Relaxed structures: TaRhCoZn

Hydrostatic pressure was applied to TaRhCoZn. The atoms and the lattice relaxed at each pressure.

TaRhCoZn (I-4m2), relaxed in optB86b-vdW (VASP):
{"group": "I-4m2", "cell": {"a": 4.011, "c": 6.797}, "sites": [["Co", "2d", 0, 0.5, 0.75], ["Rh", "2c", 0, 0.5, 0.25], ["Ta", "2a", 0, 0, 0], ["Zn", "2b", 0, 0, 0.5]]}

TaRhCoZn (I-4m2), relaxed in r2SCAN-L (VASP):
{"group": "I-4m2", "cell": {"a": 4.034, "c": 6.793}, "sites": [["Co", "2d", 0, 0.5, 0.75], ["Rh", "2c", 0, 0.5, 0.25], ["Ta", "2a", 0, 0, 0], ["Zn", "2b", 0, 0, 0.5]]}

TaRhCoZn (I-4m2), relaxed in HSE06 (our DFT code):
{"group": "I-4m2", "cell": {"a": 4.043, "c": 6.64}, "sites": [["Co", "2d", 0, 0.5, 0.75], ["Rh", "2c", 0, 0.5, 0.25], ["Ta", "2a", 0, 0, 0], ["Zn", "2b", 0, 0, 0.5]]}

TaRhCoZn (I-4m2), at 5 GPa, relaxed in r2SCAN (our DFT code):
{"group": "I-4m2", "cell": {"a": 3.986, "c": 6.697}, "sites": [["Co", "2d", 0, 0.5, 0.75], ["Rh", "2c", 0, 0.5, 0.25], ["Ta", "2a", 0, 0, 0], ["Zn", "2b", 0, 0, 0.5]]}

TaRhCoZn (I-4m2), at 5 GPa, relaxed in PBEsol (our DFT code):
{"group": "I-4m2", "cell": {"a": 3.953, "c": 6.73}, "sites": [["Co", "2d", 0, 0.5, 0.75], ["Rh", "2c", 0, 0.5, 0.25], ["Ta", "2a", 0, 0, 0], ["Zn", "2b", 0, 0, 0.5]]}

TaRhCoZn (I-4m2), at 5 GPa, relaxed in optB86b-vdW (VASP):
{"group": "I-4m2", "cell": {"a": 3.979, "c": 6.761}, "sites": [["Co", "2d", 0, 0.5, 0.75], ["Rh", "2c", 0, 0.5, 0.25], ["Ta", "2a", 0, 0, 0], ["Zn", "2b", 0, 0, 0.5]]}

TaRhCoZn (I-4m2), at 5 GPa, relaxed in r2SCAN-L (VASP):
{"group": "I-4m2", "cell": {"a": 4.0, "c": 6.753}, "sites": [["Co", "2d", 0, 0.5, 0.75], ["Rh", "2c", 0, 0.5, 0.25], ["Ta", "2a", 0, 0, 0], ["Zn", "2b", 0, 0, 0.5]]}

TaRhCoZn (I-4m2), at 5 GPa, relaxed in HSE06 (our DFT code):
{"group": "I-4m2", "cell": {"a": 4.011, "c": 6.607}, "sites": [["Co", "2d", 0, 0.5, 0.75], ["Rh", "2c", 0, 0.5, 0.25], ["Ta", "2a", 0, 0, 0], ["Zn", "2b", 0, 0, 0.5]]}

TaRhCoZn (I-4m2), at 10 GPa, relaxed in r2SCAN (our DFT code):
{"group": "I-4m2", "cell": {"a": 3.958, "c": 6.665}, "sites": [["Co", "2d", 0, 0.5, 0.75], ["Rh", "2c", 0, 0.5, 0.25], ["Ta", "2a", 0, 0, 0], ["Zn", "2b", 0, 0, 0.5]]}

TaRhCoZn (I-4m2), at 10 GPa, relaxed in PBEsol (our DFT code):
{"group": "I-4m2", "cell": {"a": 3.925, "c": 6.698}, "sites": [["Co", "2d", 0, 0.5, 0.75], ["Rh", "2c", 0, 0.5, 0.25], ["Ta", "2a", 0, 0, 0], ["Zn", "2b", 0, 0, 0.5]]}

TaRhCoZn (I-4m2), at 10 GPa, relaxed in optB86b-vdW (VASP):
{"group": "I-4m2", "cell": {"a": 3.949, "c": 6.73}, "sites": [["Co", "2d", 0, 0.5, 0.75], ["Rh", "2c", 0, 0.5, 0.25], ["Ta", "2a", 0, 0, 0], ["Zn", "2b", 0, 0, 0.5]]}

TaRhCoZn (I-4m2), at 10 GPa, relaxed in r2SCAN-L (VASP):
{"group": "I-4m2", "cell": {"a": 3.97, "c": 6.72}, "sites": [["Co", "2d", 0, 0.5, 0.75], ["Rh", "2c", 0, 0.5, 0.25], ["Ta", "2a", 0, 0, 0], ["Zn", "2b", 0, 0, 0.5]]}

TaRhCoZn (I-4m2), at 10 GPa, relaxed in HSE06 (our DFT code):
{"group": "I-4m2", "cell": {"a": 3.982, "c": 6.578}, "sites": [["Co", "2d", 0, 0.5, 0.75], ["Rh", "2c", 0, 0.5, 0.25], ["Ta", "2a", 0, 0, 0], ["Zn", "2b", 0, 0, 0.5]]}

TaRhCoZn (I-4m2), at 20 GPa, relaxed in r2SCAN (our DFT code):
{"group": "I-4m2", "cell": {"a": 3.908, "c": 6.61}, "sites": [["Co", "2d", 0, 0.5, 0.75], ["Rh", "2c", 0, 0.5, 0.25], ["Ta", "2a", 0, 0, 0], ["Zn", "2b", 0, 0, 0.5]]}

TaRhCoZn (I-4m2), at 20 GPa, relaxed in PBEsol (our DFT code):
{"group": "I-4m2", "cell": {"a": 3.875, "c": 6.647}, "sites": [["Co", "2d", 0, 0.5, 0.75], ["Rh", "2c", 0, 0.5, 0.25], ["Ta", "2a", 0, 0, 0], ["Zn", "2b", 0, 0, 0.5]]}

TaRhCoZn (I-4m2), at 20 GPa, relaxed in optB86b-vdW (VASP):
{"group": "I-4m2", "cell": {"a": 3.898, "c": 6.673}, "sites": [["Co", "2d", 0, 0.5, 0.75], ["Rh", "2c", 0, 0.5, 0.25], ["Ta", "2a", 0, 0, 0], ["Zn", "2b", 0, 0, 0.5]]}

TaRhCoZn (I-4m2), at 20 GPa, relaxed in r2SCAN-L (VASP):
{"group": "I-4m2", "cell": {"a": 3.916, "c": 6.665}, "sites": [["Co", "2d", 0, 0.5, 0.75], ["Rh", "2c", 0, 0.5, 0.25], ["Ta", "2a", 0, 0, 0], ["Zn", "2b", 0, 0, 0.5]]}

TaRhCoZn (I-4m2), at 20 GPa, relaxed in HSE06 (our DFT code):
{"group": "I-4m2", "cell": {"a": 3.929, "c": 6.532}, "sites": [["Co", "2d", 0, 0.5, 0.75], ["Rh", "2c", 0, 0.5, 0.25], ["Ta", "2a", 0, 0, 0], ["Zn", "2b", 0, 0, 0.5]]}
